YTiC (P4/nmm)

YTiC was built from ScTiO (P4/nmm) by replacing Sc by Y, then replacing O by C.

The geometry is from r2SCAN (our DFT code, 500 eV cutoff) under symmetry constraints. Single-point runs followed with RPA@r2SCAN (VASP). Values from the hybrid HSE06 (our DFT code) and PBEsol (our DFT code) follow a separate relaxation.

Computing times, on virtual CPUs of a shared AMD EPYC server
Method | k-points | One run
r2SCAN (our DFT code) | 12×12×5 | 38 s on 1 CPU
PBEsol (our DFT code) | 12×12×5 | 26 s on 1 CPU
r2SCAN+SOC (VASP) | 12×12×5 | not given
rSCAN (VASP) | 12×12×5 | not given
TM (VASP) | 12×12×5 | not given
HSE06 (our DFT code) | 10×10×4 | 43 s on 4 CPUs
RPA@r2SCAN (VASP) | n/a | not given
PBEsol+DMFT (w2dynamics) | 10×10×4 | not given
One run is the wall time to compute the 6-atom cell from scratch, at fixed geometry with those k-points, plus any analysis of its bands, orbitals and charges, which differs between methods. The RPA's time for a cell covers about twenty starts of its program, on the primitive cell and several k-meshes, which count as one run. DMFT's k-points and times are for primitive cells, which can have fewer atoms, and one run covers its bands and all the iterations of its loop.

The formation energy's elemental references include diamond-cubic C. The RPA's numerical error is about 5 meV per atom in a crystal with a clear gap and 15 in one without, or at times three times that, so it doesn't resolve smaller differences. HSE06 tends to make a metal's bands too wide and its moments too large, so a GGA is often nearer to measurement. The density of states is a broadened average over interpolated bands, and can be 20% or more from the value at the Fermi level itself.

The crystal is tetragonal (P4/nmm). Its primitive cell in POSCAR format:
YTiC
1.0
3.565 0 0
0 3.565 0
0 0 8.357
C Y Ti
2 2 2
Direct
0.5 0 0.833
0 0.5 0.167
0.5 0 0.1489
0 0.5 0.8511
0.5 0 0.6013
0 0.5 0.3987

At 0 K, r2SCAN finds no imaginary vibration at the zone centre.

Property | r2SCAN | HSE06 | PBEsol | RPA@r2SCAN
Formation energy (eV/atom) | −0.381 | −0.339 | −0.239 | −0.361
Volume per atom (Å³) | 17.70 | 17.57 | 17.15 | n/a
Bulk modulus (GPa) | n/a | 115 | 112 | n/a
Density of states at E_F (states/eV per atom) | 0.72 | 0.43 | 0.87 | n/a
Shear modulus (GPa) | n/a | 78 | 68 | n/a
Debye temperature from elasticity (K) | n/a | 518 | 481 | n/a
Highest phonon at Γ (cm⁻¹) | 694 | 724 | 676 | n/a

It has no band gap in r2SCAN, and the states at the Fermi level are mainly Ti d and Y d. It has none in HSE06 either. The machine-learned potential MACE-MPA-0 disagrees on the bulk modulus, giving 83 GPa. Dynamical mean-field theory (PBEsol+DMFT in w2dynamics; U = 4.6 eV and J = 0.57 eV on Ti d) describes the paramagnet at 600 K. Such results depend on U and J. The paramagnet is a Fermi liquid. It has a mass enhancement of 1.2 and no large unscreened d moment.